Crystal record: Mn2AlF9 (C2/c)

The starting structure is that of AlF3 (Cmcm), with the Al on one of its sites replaced by Mn.

Method
VASP relaxed the atoms and the lattice in PBE+U, with PBE PAW potentials (F, Al, Mn_pv), a 520 eV cutoff, Gaussian smearing of 0.05 eV, U = 3.9 eV on Mn d and 4×4×3 k-points along the computed cell's own vectors. r2SCAN was run once at that geometry, with no U, from the same starting spins. The spins are collinear and spin–orbit coupling is left out, so no moment has an orbital part. An atom's moment is the part within a sphere round it, so the atoms' moments needn't add up to the cell's. In a test, such moments on V to Ni lay typically 0.2 to 0.4 μB from measured ordered moments. In a test, a search of spin orders like the one below ended with antiparallel spins for three in four known antiferromagnets, and with parallel ones for seven in eight ferromagnets.

Computing times, on virtual CPUs of a shared Intel Xeon server
Method | k-points | Work | Runs | Total CPU time
PBE+U (VASP) | 4×4×3 | 1 cell of 24 atoms, relaxed | 23 | 22 h
r2SCAN (VASP) | 4×4×3 | 1 cell of 24 atoms, fixed geometry | 1 | 3.4 h
A total includes any relaxation, mostly from another method's geometry, and further runs for band edges, spin states, other properties or references, whose cells and meshes can differ.

The PBE+U formation energy is against the pure elements, each relaxed by the same method but with no U on Mn. It includes the fitted corrections of Wang et al. (2021) that the Materials Project uses: −0.462 eV for each F and −1.668 eV for each Mn. In a test on known compounds, such values lay typically 0.05 eV per atom from measured enthalpies, and over 0.18 in one case of ten. It doesn't show whether the crystal is stable against other compounds.

Results
Property | Method and value
Net spin moment of the 24-atom cell | PBE+U gives 16.00 μB, r2SCAN gives 16.00 μB
Formation energy | PBE+U gives −3.132 eV/atom
Volume | PBE+U gives 14.69 Å³ per atom

In PBE+U the state given has parallel spins, and a gap at the computed k-points. Its spins started with sizes of 5 μB on Mn. The crystal was first relaxed from a start with parallel spins, and two other patterns of signs were then tried at that geometry. The first state was taken further. The nearest other had antiparallel spins that cancel, and lay 108 meV per atom of Mn above it. An order that wasn't tried may lie lower. While the symmetry was kept, the lowest of these states had partly filled d levels and no gap. So it was relaxed again with no symmetry, which lets the d orbitals fill otherwise. That lowered it by 33 meV per atom, and gave the structure and values here. The orders weren't compared again. Any distortions of under 0.02 Å were then averaged out. The crystal started in the space group Cmcm and ended in C2/c. That change may belong to this one state at 0 K, and need not be seen in a sample.

Structure
The crystal is monoclinic, C2/c (No. 15), with a = 7.492 Å, b = 12.483 Å, c = 7.541 Å, β = 90.8°. These and the sites are of the conventional cell, and the computed one has 24 atoms.

Element | Site | Position | Spin moment in PBE+U (μB) | Spin moment in r2SCAN (μB)
F | 8f | 0.1982, 0.2721, 0.2631 | 0.02 | 0.04
F | 4e | 0, 0.0152, 3/4 | 0.00 | 0.00
F | 8f | 0.1740, 0.1015, 0.4814 | 0.00 | 0.02
F | 8f | 0.1736, 0.1008, 0.0198 | 0.01 | 0.02
F | 8f | 0.4827, 0.2092, 0.0545 | 0.02 | 0.03
Al | 4a | 0, 0, 0 | 0.00 | 0.00
Mn | 4d | 1/4, 3/4, 0 | 3.87 | 3.81
Mn | 4c | 1/4, 1/4, 0 | 3.84 | 3.76